Relaxed structures: AuAg3

The outermost plane of Ag on both faces of a (0001) film of AuAg3 was replaced by Cu, In or Pt. The film has 12 atoms in its cell. They relaxed, at the in-plane lattice that an earlier step gave it.

A (0001) film of AuAg3, about 7 Å thick, relaxed in PBE (GPAW):
12
Lattice="5.8576 0 0 -2.9288 5.0729 0 0 0 17.8139" pbc="T T F"
Ag 0 1.688 6.508
Au 2.929 1.691 6.522
Ag -1.467 4.229 6.508
Ag 1.467 4.229 6.508
Ag 1.455 0.84 8.907
Ag 4.403 0.84 8.907
Au 0 3.382 8.907
Ag 2.929 3.393 8.907
Ag 0 1.688 11.306
Au 2.929 1.691 11.292
Ag -1.467 4.229 11.306
Ag 1.467 4.229 11.306

A (0001) film of AuAg3, about 7 Å thick, with Cu for the outermost Ag, relaxed in PBE (GPAW) (doubtful):
12
Lattice="5.8576 0 0 -2.9288 5.0729 0 0 0 17.7872" pbc="T T F"
Au 2.929 1.691 6.581
Cu 0 1.756 6.753
Cu -1.408 4.195 6.753
Cu 1.408 4.195 6.753
Ag 1.436 0.829 8.894
Ag 4.421 0.829 8.894
Au 0 3.382 8.894
Ag 2.929 3.414 8.894
Cu 0 1.756 11.034
Cu -1.408 4.195 11.034
Cu 1.408 4.195 11.034
Au 2.929 1.691 11.206

A (0001) film of AuAg3, about 7 Å thick, with In for the outermost Ag, relaxed in PBE (GPAW):
12
Lattice="5.8576 0 0 -2.9288 5.0729 0 0 0 17.7872" pbc="T T F"
In 0 1.693 6.257
Au 2.929 1.691 6.32
In -1.463 4.226 6.257
In 1.463 4.226 6.257
Ag 1.461 0.843 8.894
Ag 4.397 0.843 8.894
Au 0 3.382 8.894
Ag 2.929 3.386 8.894
In 0 1.693 11.53
Au 2.929 1.691 11.467
In -1.463 4.226 11.53
In 1.463 4.226 11.53

A (0001) film of AuAg3, about 7 Å thick, with Pt for the outermost Ag, relaxed in PBE (GPAW):
12
Lattice="5.8576 0 0 -2.9288 5.0729 0 0 0 17.7872" pbc="T T F"
Au 2.929 1.691 6.488
Pt 0 1.685 6.588
Pt -1.47 4.23 6.588
Pt 1.47 4.23 6.588
Ag 1.455 0.84 8.894
Ag 4.402 0.84 8.894
Au 0 3.382 8.894
Ag 2.929 3.392 8.894
Pt 0 1.685 11.199
Pt -1.47 4.23 11.199
Pt 1.47 4.23 11.199
Au 2.929 1.691 11.299
